Relaxed structures: Sn3SiO8

In Sn3SiO8, one O atom in 16 (next to 1 Si and 2 Sn) was replaced by N, F or Cl. All runs used one cell of 24 atoms, in which the atoms and the lattice relaxed.

N substituting for O (next to 1 Si and 2 Sn) in Sn3SiO8 (Cmmm), 1 in 16, spin-polarized, relaxed in PBE (VASP):
{"group": "Imm2", "cell": {"a": 6.65, "b": 12.475, "c": 6.633}, "sites": [["N", "2b", 0, 0.5, 0.7783], ["O", "2a", 0, 0, 0.2176], ["O", "2a", 0, 0, 0.7828], ["O", "2b", 0, 0.5, 0.2212], ["O", "4d", 0, 0.2486, 0.8085], ["O", "4d", 0, 0.2498, 0.1926], ["O", "8e", 0.1818, 0.1103, 0.5007], ["O", "8e", 0.1831, 0.3885, 0.4988], ["Si", "2a", 0, 0, 0.5023], ["Si", "2b", 0, 0.5, 0.4927], ["Sn", "4d", 0, 0.1194, 0.0001], ["Sn", "4d", 0, 0.2496, 0.5011], ["Sn", "4d", 0, 0.3797, 0.0013]]}

F substituting for O (next to 1 Si and 2 Sn) in Sn3SiO8 (Cmmm), 1 in 16, relaxed in PBE (VASP):
{"group": "Imm2", "cell": {"a": 6.616, "b": 12.548, "c": 6.802}, "sites": [["F", "2a", 0, 0, 0.2019], ["O", "2a", 0, 0, 0.7923], ["O", "2b", 0, 0.5, 0.2206], ["O", "2b", 0, 0.5, 0.7799], ["O", "4d", 0, 0.2501, 0.1895], ["O", "4d", 0, 0.2543, 0.8029], ["O", "8e", 0.1794, 0.1064, 0.5032], ["O", "8e", 0.1847, 0.3902, 0.5], ["Si", "2a", 0, 0, 0.5392], ["Si", "2b", 0, 0.5, 0.5002], ["Sn", "4d", 0, 0.1264, 0.9883], ["Sn", "4d", 0, 0.2497, 0.4958], ["Sn", "4d", 0, 0.3828, 0.0001]]}

Cl substituting for O (next to 1 Si and 2 Sn) in Sn3SiO8 (Cmmm), 1 in 16, relaxed in PBE (VASP):
{"group": "Imm2", "cell": {"a": 6.654, "b": 12.491, "c": 7.191}, "sites": [["Cl", "2a", 0, 0, 0.223], ["O", "2a", 0, 0, 0.7961], ["O", "2b", 0, 0.5, 0.213], ["O", "2b", 0, 0.5, 0.816], ["O", "4d", 0, 0.2482, 0.1826], ["O", "4d", 0, 0.2597, 0.7981], ["O", "8e", 0.1791, 0.1087, 0.5263], ["O", "8e", 0.181, 0.3921, 0.4847], ["Si", "2a", 0, 0, 0.5592], ["Si", "2b", 0, 0.5, 0.4496], ["Sn", "4d", 0, 0.1319, 0.9711], ["Sn", "4d", 0, 0.2504, 0.4942], ["Sn", "4d", 0, 0.3811, 0.0036]]}
